Relaxed structures: Zr3N2

Films of Zr3N2 with (0001) faces were cut to different thicknesses. Each has the bulk's composition, and bare surfaces. The in-plane lattice was held at the bulk's, and all atoms relaxed.

The (0001) surface of Zr3N2 (R-3c), 5.2 Å film, relaxed in r2SCAN (VASP):
10
Lattice="5.6493 0 0 -2.8246 4.8924 0 0 0 18.028" pbc="T T F"
N 0 3.262 6.868
Zr -0.93 1.651 7.756
Zr 1.859 3.262 7.756
Zr -0.93 4.872 7.756
N 0 0 9.014
N 2.825 1.631 9.014
Zr 0.93 1.651 10.272
Zr -1.859 3.262 10.272
Zr 0.93 4.872 10.272
N 0 3.262 11.16

The (0001) surface of Zr3N2 (R-3c), 7.8 Å film, relaxed in r2SCAN (VASP):
15
Lattice="5.6493 0 0 -2.8246 4.8924 0 0 0 20.6257" pbc="T T F"
N 0 3.262 6.867
Zr -0.946 1.647 7.703
Zr 1.872 3.249 7.703
Zr -0.925 4.889 7.703
N 0 0 8.943
N 2.825 1.631 9.096
Zr 3.82 0 10.313
Zr 0.915 1.584 10.313
Zr -1.91 3.308 10.313
N 0 3.262 11.53
N 0 0 11.682
Zr 1.899 0.004 12.923
Zr 4.696 1.643 12.923
Zr 1.878 3.246 12.923
N 2.825 1.631 13.759

The (0001) surface of Zr3N2 (R-3c), 10.4 Å film, relaxed in r2SCAN (VASP):
20
Lattice="5.6493 0 0 -2.8246 4.8924 0 0 0 23.2233" pbc="T T F"
N 0 3.262 6.839
Zr -0.943 1.653 7.694
Zr 1.864 3.249 7.694
Zr -0.921 4.882 7.694
N 0 0 8.949
N 2.825 1.631 9.068
Zr 3.814 0.007 10.291
Zr 0.923 1.586 10.291
Zr 3.736 3.3 10.291
N 0 3.262 11.51
N 0 0 11.713
Zr -0.923 1.676 12.933
Zr 1.835 3.255 12.933
Zr -0.912 4.854 12.933
N 2.825 1.631 14.155
N 0 3.262 14.275
Zr 3.785 0.013 15.53
Zr 0.943 1.608 15.53
Zr 3.746 3.272 15.53
N 0 0 16.385
